Relaxed structures: Ar

In pure Ar, every Ar atom was replaced by Kr or Xe. Each began in the structure of Ar, and the atoms and the lattice relaxed within its symmetry.

Ar (Im-3m), unstable to distortion according to a learned potential, relaxed in HSE06+D3 (VASP):
{"group": "Im-3m", "cell": {"a": 4.456}, "sites": [["Ar", "2a", 0, 0, 0]]}

Ar (Im-3m), unstable to distortion according to a learned potential, relaxed in rVV10 (VASP):
{"group": "Im-3m", "cell": {"a": 4.093}, "sites": [["Ar", "2a", 0, 0, 0]]}

Ar (Im-3m), unstable to distortion according to a learned potential, relaxed in PBEsol+D3(BJ)-ATM (our DFT code):
{"group": "Im-3m", "cell": {"a": 4.364}, "sites": [["Ar", "2a", 0, 0, 0]]}

Kr (Im-3m), relaxed in rVV10 (VASP):
{"group": "Im-3m", "cell": {"a": 4.424}, "sites": [["Kr", "2a", 0, 0, 0]]}

Kr (Im-3m), relaxed in PBEsol+D3(BJ)-ATM (our DFT code):
{"group": "Im-3m", "cell": {"a": 4.558}, "sites": [["Kr", "2a", 0, 0, 0]]}

Xe (Im-3m), unstable to distortion according to a learned potential, relaxed in PBEsol+D3(BJ)-ATM (our DFT code):
{"group": "Im-3m", "cell": {"a": 4.836}, "sites": [["Xe", "2a", 0, 0, 0]]}
